Orthorhombic ZnSnSeTe from first principles

This crystal was modelled from PbSnSeTe (Amm2; itself made from PbSe by substitution) by replacing Pb by Zn.

How was it computed?
r2SCAN+rVV10: meta-GGA DFT (our DFT code), gave the structure
HSE06: hybrid DFT (VASP), at the r2SCAN+rVV10 geometry
rVV10: plane-wave DFT (our DFT code), relaxed for itself

Computing times, on virtual CPUs of a shared AMD EPYC server
Method | k-points | One run
r2SCAN+rVV10 (our DFT code) | 8×9×9 | 72 s on 1 CPU
r2SCAN+rVV10 (VASP) | 8×9×9 | not given
rVV10 (our DFT code) | 8×9×9 | 52 s on 1 CPU
SCAN (VASP) | 8×9×9 | not given
HSE06 (VASP) | 8×8×8 | not given
HISS (our DFT code) | 5×5×5 | 47 s on 2 CPUs
One run is the wall time to compute the 4-atom cell from scratch, at fixed geometry with those k-points, plus any analysis of its bands, orbitals and charges, which differs between methods. HSE06 (VASP) takes its exact exchange from every second k-point along each axis.

A machine-learned potential finds that this structure, once disturbed, distorts and gains at least 212 meV per atom. The Fermi velocity is from interpolated bands, which at times puts it 10 to 20% too low. HSE06 tends to make a metal's bands too wide and its moments too large, so a GGA is often nearer to measurement. The density of states is a broadened average over interpolated bands, and can be 20% or more from the value at the Fermi level itself.

What does the calculation predict?
Property | r2SCAN+rVV10 | HSE06 | rVV10
Formation energy (eV/atom) | −0.134 | n/a | −0.124
Volume per atom (Å³) | 26.75 | n/a | 28.48
Density of states at E_F (states/eV per atom) | 0.38 | 0.30 | 0.46
Highest phonon at Γ (cm⁻¹) | n/a | n/a | 169
Mean Fermi velocity (10⁵ m/s) | 6.8 | 8.3 | 6.1

It has no band gap in r2SCAN+rVV10. It has none in HSE06 either.

What is known of its stability?
At 0 K, rVV10 finds it unstable, with imaginary vibration at the zone centre (down to 90i cm⁻¹).

Where are the atoms?
The crystal is orthorhombic (Amm2). Its primitive cell in fractional coordinates:
a, b, c = 4.244, 6.553, 6.553 Å; α, β, γ = 35.95°, 90°, 90°
Se 0 0.872 0.872
Sn 0 0.6589 0.6589
Te 0.5 0.123 0.123
Zn 0.5 0.3461 0.3461